Relaxed structures: YC2

One point defect at a time was put into YC2: C vacancy (next to 1 C); C vacancy (next to 2 C). The perfect cell has 24 atoms. Its lattice was held, and the atoms relaxed.

YC2 (C2/m), relaxed in r2SCAN+rVV10:
{"group": "C2/m", "cell": {"a": 5.146, "b": 5.064, "c": 6.121, "beta": 100.21}, "sites": [["C", "4i", 0.0937, 0.5, 0.0893], ["C", "4i", 0.2134, 0.5, 0.3094], ["Y", "4i", 0.2053, 0, 0.2987]]}

A neutral C vacancy (next to 1 C) in YC2 (C2/m), 24-atom cell, relaxed in r2SCAN:
23
Lattice="5.1599 5.0811 0.0043 -5.1599 5.0811 -0.0043 4.0624 0 6.0453" pbc="T T T"
C 2.725 5.081 0.345
C -2.005 5.081 0.515
C 0.379 2.523 0.612
C 0.379 7.64 0.612
Y 5.979 5.081 1.538
C 3.309 5.081 1.569
Y 0.672 5.081 1.804
C 0.736 2.493 1.941
Y 3.32 2.533 1.886
C -1.889 5.081 1.921
Y 3.32 7.629 1.886
C 0.736 7.669 1.941
C 3.373 2.57 4.222
C 0.826 5.081 4.17
C 3.373 7.592 4.222
Y 0.784 2.556 4.305
Y -1.762 5.081 4.264
Y 0.784 7.606 4.305
Y 3.303 5.081 4.367
C 6.054 5.081 5.266
C 3.7 2.438 5.565
C 1.063 5.081 5.556
C 3.7 7.724 5.565

A neutral C vacancy (next to 1 C) in YC2 (C2/m), 24-atom cell, relaxed in PBEsol:
23
Lattice="5.0994 5.0276 0.0049 -5.0994 5.0276 -0.0049 4.0155 0 6.0184" pbc="T T T"
C 2.695 5.028 0.351
C -1.981 5.028 0.523
C 0.385 2.494 0.613
C 0.385 7.562 0.613
Y 5.899 5.028 1.543
C 3.269 5.028 1.587
Y 0.662 5.028 1.794
C 0.723 2.469 1.946
Y 3.275 2.506 1.869
C -1.863 5.028 1.922
Y 3.275 7.549 1.869
C 0.723 7.586 1.946
C 0.809 5.028 4.145
C 3.333 2.54 4.191
Y -1.747 5.028 4.244
C 3.333 7.516 4.191
Y 0.78 2.529 4.291
Y 3.292 5.028 4.317
Y 0.78 7.526 4.291
C 5.965 5.028 5.246
C 3.647 2.406 5.534
C 1.078 5.028 5.516
C 3.647 7.649 5.534

A neutral C vacancy (next to 1 C) in YC2 (C2/m), 24-atom cell, relaxed in r2SCAN+rVV10:
23
Lattice="5.1462 5.0639 0.0061 -5.1462 5.0639 -0.0061 4.0537 0 6.029" pbc="T T T"
C 2.713 5.064 0.333
C -1.991 5.064 0.517
C 0.386 2.515 0.609
C 0.386 7.613 0.609
Y 5.964 5.064 1.544
C 3.304 5.064 1.553
Y 0.668 5.064 1.792
C 0.737 2.485 1.94
Y 3.31 2.524 1.875
C -1.883 5.064 1.923
C 0.737 7.643 1.94
Y 3.31 7.604 1.875
C 3.364 2.562 4.207
C 0.825 5.064 4.156
C 3.364 7.566 4.207
Y 0.786 2.547 4.301
Y -1.753 5.064 4.26
Y 0.786 7.581 4.301
Y 3.303 5.064 4.36
C 6.025 5.064 5.241
C 1.06 5.064 5.541
C 3.684 2.432 5.553
C 3.684 7.696 5.553

A neutral C vacancy (next to 2 C) in YC2 (C2/m), 24-atom cell, relaxed in r2SCAN:
23
Lattice="5.1599 5.0811 0.0043 -5.1599 5.0811 -0.0043 4.0624 0 6.0453" pbc="T T T"
C 0.366 2.634 0.491
C -2.234 5.081 0.516
C 0.366 7.529 0.491
C 3.545 5.081 0.725
Y 3.307 2.483 1.799
C 0.739 2.553 1.813
C -1.803 5.081 1.826
Y 0.705 5.081 1.849
Y 5.909 5.081 1.81
C 0.739 7.609 1.813
Y 3.307 7.679 1.799
C 3.258 5.081 1.971
C 3.296 2.56 4.137
C 5.851 5.081 4.125
C 3.296 7.602 4.137
Y 0.717 2.481 4.217
C 0.698 5.081 4.165
Y 0.717 7.681 4.217
Y -1.998 5.081 4.355
Y 3.378 5.081 4.36
C 3.642 2.572 5.468
C 1.048 5.081 5.493
C 3.642 7.59 5.468

A neutral C vacancy (next to 2 C) in YC2 (C2/m), 24-atom cell, relaxed in PBEsol:
23
Lattice="5.0994 5.0276 0.0049 -5.0994 5.0276 -0.0049 4.0155 0 6.0184" pbc="T T T"
C 0.373 2.609 0.498
C -2.205 5.028 0.525
C 0.373 7.446 0.498
C 3.503 5.028 0.705
C 0.721 2.522 1.826
Y 3.263 2.471 1.78
C -1.786 5.028 1.833
Y 0.7 5.028 1.824
Y 5.83 5.028 1.806
C 0.721 7.533 1.826
Y 3.263 7.584 1.78
C 3.214 5.028 1.965
C 3.265 2.533 4.108
C 0.694 5.028 4.132
C 5.783 5.028 4.115
C 3.265 7.522 4.108
Y 0.716 2.458 4.204
Y 0.716 7.597 4.204
Y -1.952 5.028 4.332
Y 3.332 5.028 4.327
C 3.594 2.544 5.441
C 3.594 7.511 5.441
C 1.023 5.028 5.466

A neutral C vacancy (next to 2 C) in YC2 (C2/m), 24-atom cell, relaxed in r2SCAN+rVV10:
23
Lattice="5.1462 5.0639 0.0061 -5.1462 5.0639 -0.0061 4.0537 0 6.029" pbc="T T T"
C 0.372 2.624 0.49
C -2.226 5.064 0.513
C 0.372 7.504 0.49
C 3.535 5.064 0.72
C 0.739 2.542 1.814
Y 3.297 2.476 1.786
C -1.797 5.064 1.822
Y 0.707 5.064 1.827
Y 5.891 5.064 1.808
C 0.739 7.586 1.814
Y 3.297 7.651 1.786
C 3.249 5.064 1.968
C 3.29 2.552 4.122
C 0.692 5.064 4.147
C 5.835 5.064 4.126
C 3.29 7.575 4.122
Y 0.72 2.475 4.213
Y 0.72 7.653 4.213
Y -1.983 5.064 4.342
Y 3.368 5.064 4.35
C 3.628 2.559 5.456
C 1.038 5.064 5.477
C 3.628 7.568 5.456
